Relaxed structures: TiSi

In TiSi, every Ti atom was replaced by Zr, Pd or Hf. Each began in the structure of TiSi, and the atoms and the lattice relaxed within its symmetry.

PdSi (Pmmn), relaxed in PBE (VASP):
{"group": "Pmmn", "origin": 2, "cell": {"a": 2.947, "b": 4.587, "c": 4.278}, "sites": [["Pd", "2a", 0.25, 0.25, 0.3608], ["Si", "2b", 0.25, 0.75, 0.1153]]}

HfSi (Pnma), held on the lattice of TiSi, relaxed in PBE (VASP):
{"group": "Pnma", "cell": {"a": 6.53, "b": 3.648, "c": 5.007}, "sites": [["Hf", "4c", 0.1746, 0.25, 0.126], ["Si", "4c", 0.0427, 0.25, 0.6384]]}
